Trigonal Ba2ZnCuAl6 from first principles

Ba2ZnCuAl6 was derived from Ba2PdCuAl6 (R-3m) by replacing Pd by Zn.

Structure relaxed by r2SCAN in our DFT code. Relaxed separately: PBEsol (our DFT code) and the machine-learned potential PET-OMat-S.

Computing times, on virtual CPUs of a shared AMD EPYC server
Method | k-points | One run
r2SCAN (our DFT code) | 6×6×6 | 57 s on 1 CPU
r2SCAN (GPAW) | 6×6×6 | not given
PBEsol (our DFT code) | 6×6×6 | 19 s on 1 CPU
r2SCAN+rVV10+SOC (our DFT code) | 6×6×6 | 47 s on 2 CPUs
OFR2 (VASP) | 6×6×6 | not given
HSE06 (our DFT code) | 6×6×6 | 37 s on 6 CPUs
HISS (our DFT code) | 6×6×6 | 37 s on 6 CPUs
PET-OMat-S | n/a | under 1 s on 1 CPU
One run is the wall time to compute the 10-atom cell from scratch, at fixed geometry with those k-points, plus any analysis of its bands, orbitals and charges, which differs between methods.

A machine-learned potential finds that this structure, once disturbed, distorts and gains at least 20 meV per atom. The density of states is a broadened average over interpolated bands, and can be 20% or more from the value at the Fermi level itself.

The crystal is trigonal (R-3m). Its primitive cell in extended XYZ format, in Å:
10
Lattice="3.3605 1.9402 5.9319 -3.3605 1.9402 5.9319 0 -3.8804 5.9319" pbc="T T T"
Al 1.311 -0.757 11.02
Al -1.311 0.757 6.776
Al 0 1.514 11.02
Al 0 -1.514 6.776
Al -1.311 -0.757 11.02
Al 1.311 0.757 6.776
Cu 0 0 8.898
Zn 0 0 0
Ba 0 0 3.555
Ba 0 0 14.241

Property | r2SCAN | PBEsol | PET-OMat-S
Formation energy (eV/atom) | −0.122 | −0.096 | −0.112
Volume per atom (Å³) | 23.21 | 22.60 | 23.44
Bulk modulus (GPa) | n/a | 52 | n/a
Density of states at E_F (states/eV per atom) | 0.48 | 0.52 | n/a
Highest phonon at Γ (cm⁻¹) | n/a | 381 | 401

It has no band gap in r2SCAN. It has none in HSE06 or HISS either.

At 0 K, PBEsol finds it unstable, with imaginary vibration at the zone centre (down to 85i cm⁻¹).